Crystal record: GaAl3Sb3As (Amm2)

GaAl3Sb3As was derived from GaAl3As4 (Amm2; itself made from AlAs by substitution) by replacing 75% of the As by Sb in an ordered pattern.

How was it computed?
We optimised the atoms and lattice with plane-wave r2SCAN in VASP, keeping the symmetry. We then ran the hybrid HSE06 (VASP) on the result. For comparison we relaxed it with PBEsol (VASP).

Computing times, on virtual CPUs of a shared server
Method | k-points | One run
r2SCAN (VASP) | 7×4×4 | not given
r2SCAN (GPAW) | 7×4×4 | 4.4 min on 4 CPUs
PBEsol (VASP) | 7×4×4 | not given
r2SCAN+D3(BJ) (GPAW) | 7×4×4 | 7.1 min on 2 CPUs
HSE06 (VASP) | 4×2×2 | not given
One run is the wall time to compute the 8-atom cell from scratch, at fixed geometry with those k-points, plus any analysis of its bands, orbitals and charges, which differs between methods.

Where are the atoms?
data_GaAl3Sb3As
_symmetry_space_group_name_H-M 'Amm2'
_symmetry_Int_Tables_number 38
_cell_length_a 4.287
_cell_length_b 8.565
_cell_length_c 12.104
_cell_angle_alpha 90
_cell_angle_beta 90
_cell_angle_gamma 90
loop_
_atom_site_label
_atom_site_fract_x
_atom_site_fract_y
_atom_site_fract_z
Al1 0 0 0.0011
Al2 0.5 0.2619 0.2451
Ga1 0 0 0.5073
Sb1 0.5 0 0.127
Sb2 0 0.2504 0.3749
As1 0.5 0 0.6244

What does the calculation predict?
Band gap (eV): r2SCAN gives 0.14, HSE06 gives 0.55, PBEsol gives 0.00
Formation energy (eV/atom): r2SCAN gives −0.290, PBEsol gives −0.147
Volume per atom (Å³): r2SCAN gives 27.77, PBEsol gives 27.61
Bulk modulus (GPa): PBEsol gives 56

The r2SCAN gap is so narrow that the bands may be crossed or inverted.

What is known of its stability?
At 0 K, PBEsol finds no imaginary vibration at the zone centre. Its r2SCAN energy of mixing from GaAl3As4 and GaAl3Sb4 in the Amm2 structure is +43 meV/atom.